Relaxed structures: Mg2Zr2Ti

Films of Mg2Zr2Ti with (110) faces were cut to different thicknesses. Each has the bulk's composition, and bare surfaces. Indices refer to the conventional cell of the ordered crystal (I4/mmm). The in-plane lattice was held at the bulk's, and all atoms relaxed.

Mg2Zr2Ti (I4/mmm), relaxed in r2SCAN+D3(BJ)-ATM:
{"group": "I4/mmm", "cell": {"a": 3.031, "c": 23.314}, "sites": [["Mg", "4e", 0, 0, 0.198], ["Ti", "2a", 0, 0, 0], ["Zr", "4e", 0, 0, 0.4101]]}

The (110) surface of Mg2Zr2Ti (I4/mmm), 4.3 Å film, relaxed in r2SCAN:
10
Lattice="4.3055 0 0 -2.1528 11.7323 0 0 0 15.1353" pbc="T T F"
Zr 0 2.134 6.547
Mg 2.153 4.597 6.546
Mg 0 7.135 6.546
Zr 2.153 9.598 6.547
Ti 2.153 0 6.727
Ti 0 0 8.408
Zr 2.153 2.134 8.589
Mg 0 4.597 8.59
Mg 2.153 7.135 8.59
Zr 0 9.598 8.589

The (110) surface of Mg2Zr2Ti (I4/mmm), 4.3 Å film, relaxed in PBEsol:
10
Lattice="4.2705 0 0 -2.1352 11.5827 0 0 0 15.1353" pbc="T T F"
Mg 2.135 4.513 6.526
Mg 0 7.07 6.526
Zr 0 2.085 6.558
Zr 2.135 9.498 6.558
Ti 2.135 0 6.72
Ti 0 0 8.415
Zr 2.135 2.085 8.577
Mg 0 4.513 8.609
Mg 2.135 7.07 8.609
Zr 0 9.498 8.577

The (110) surface of Mg2Zr2Ti (I4/mmm), 4.3 Å film, relaxed in r2SCAN+D3(BJ)-ATM:
10
Lattice="4.2855 0 0 -2.1428 11.659 0 0 0 15.1353" pbc="T T F"
Zr 0 2.128 6.544
Mg 2.143 4.579 6.542
Mg 0 7.08 6.542
Zr 2.143 9.531 6.544
Ti 2.143 0 6.724
Ti 0 0 8.412
Zr 2.143 2.128 8.592
Mg 0 4.579 8.594
Mg 2.143 7.08 8.594
Zr 0 9.531 8.592

The (110) surface of Mg2Zr2Ti (I4/mmm), 6.4 Å film, relaxed in r2SCAN:
15
Lattice="4.3055 0 0 -2.1528 11.7323 0 0 0 17.2705" pbc="T T F"
Zr 0 2 6.457
Mg 2.153 4.624 6.462
Mg 0 7.109 6.462
Zr 2.153 9.732 6.457
Ti 2.153 0 6.804
Ti 0 0 8.635
Zr 2.153 2.247 8.635
Mg 0 4.606 8.635
Mg 2.153 7.126 8.635
Zr 0 9.486 8.635
Ti 2.153 0 10.466
Zr 0 2 10.814
Mg 2.153 4.624 10.808
Mg 0 7.109 10.808
Zr 2.153 9.732 10.814

The (110) surface of Mg2Zr2Ti (I4/mmm), 6.4 Å film, relaxed in PBEsol:
15
Lattice="4.2705 0 0 -2.1352 11.5827 0 0 0 17.2705" pbc="T T F"
Mg 2.135 4.528 6.412
Mg 0 7.054 6.412
Zr 0 1.989 6.522
Zr 2.135 9.594 6.522
Ti 2.135 0 6.853
Ti 0 0 8.635
Zr 2.135 2.257 8.635
Mg 0 4.563 8.635
Mg 2.135 7.02 8.635
Zr 0 9.326 8.635
Ti 2.135 0 10.418
Zr 0 1.989 10.748
Zr 2.135 9.594 10.748
Mg 2.135 4.528 10.858
Mg 0 7.054 10.858

The (110) surface of Mg2Zr2Ti (I4/mmm), 6.4 Å film, relaxed in r2SCAN+D3(BJ)-ATM:
15
Lattice="4.2855 0 0 -2.1428 11.659 0 0 0 17.2705" pbc="T T F"
Zr 0 1.998 6.457
Mg 2.143 4.599 6.456
Mg 0 7.06 6.456
Zr 2.143 9.661 6.457
Ti 2.143 0 6.806
Ti 0 0 8.635
Zr 2.143 2.248 8.635
Mg 0 4.59 8.635
Mg 2.143 7.069 8.635
Zr 0 9.411 8.635
Ti 2.143 0 10.465
Zr 0 1.998 10.814
Mg 2.143 4.599 10.814
Mg 0 7.06 10.814
Zr 2.143 9.661 10.814

The (110) surface of Mg2Zr2Ti (I4/mmm), 8.5 Å film, relaxed in r2SCAN:
20
Lattice="4.3055 0 0 -2.1528 11.7323 0 0 0 19.4058" pbc="T T F"
Mg 2.153 4.595 6.342
Mg 0 7.137 6.342
Zr 0 1.948 6.466
Zr 2.153 9.784 6.466
Ti 2.153 0 6.93
Mg 0 4.672 8.526
Mg 2.153 7.06 8.526
Zr 2.153 2.282 8.583
Zr 0 9.45 8.583
Ti 0 0 8.725
Ti 2.153 0 10.681
Zr 0 2.282 10.823
Zr 2.153 9.45 10.823
Mg 2.153 4.672 10.88
Mg 0 7.06 10.88
Ti 0 0 12.476
Zr 2.153 1.948 12.939
Zr 0 9.784 12.939
Mg 0 4.595 13.063
Mg 2.153 7.137 13.063

The (110) surface of Mg2Zr2Ti (I4/mmm), 8.5 Å film, relaxed in PBEsol:
20
Lattice="4.2705 0 0 -2.1352 11.5827 0 0 0 19.4058" pbc="T T F"
Mg 2.135 4.482 6.295
Mg 0 7.101 6.295
Zr 0 1.877 6.569
Zr 2.135 9.705 6.569
Ti 2.135 0 7.14
Mg 0 4.641 8.505
Mg 2.135 6.942 8.505
Zr 2.135 2.355 8.601
Zr 0 9.227 8.601
Ti 0 0 8.828
Ti 2.135 0 10.578
Zr 0 2.355 10.804
Zr 2.135 9.227 10.804
Mg 2.135 4.641 10.901
Mg 0 6.942 10.901
Ti 0 0 12.266
Zr 2.135 1.877 12.837
Zr 0 9.705 12.837
Mg 0 4.482 13.111
Mg 2.135 7.101 13.111

The (110) surface of Mg2Zr2Ti (I4/mmm), 8.5 Å film, relaxed in r2SCAN+D3(BJ)-ATM:
20
Lattice="4.2855 0 0 -2.1428 11.659 0 0 0 19.4058" pbc="T T F"
Mg 2.143 4.569 6.332
Mg 0 7.09 6.332
Zr 0 1.941 6.481
Zr 2.143 9.718 6.481
Ti 2.143 0 6.971
Mg 0 4.662 8.523
Mg 2.143 6.997 8.523
Zr 2.143 2.306 8.587
Zr 0 9.353 8.587
Ti 0 0 8.747
Ti 2.143 0 10.659
Zr 0 2.306 10.819
Zr 2.143 9.353 10.819
Mg 2.143 4.662 10.883
Mg 0 6.997 10.883
Ti 0 0 12.434
Zr 2.143 1.941 12.925
Zr 0 9.718 12.925
Mg 0 4.569 13.074
Mg 2.143 7.09 13.074
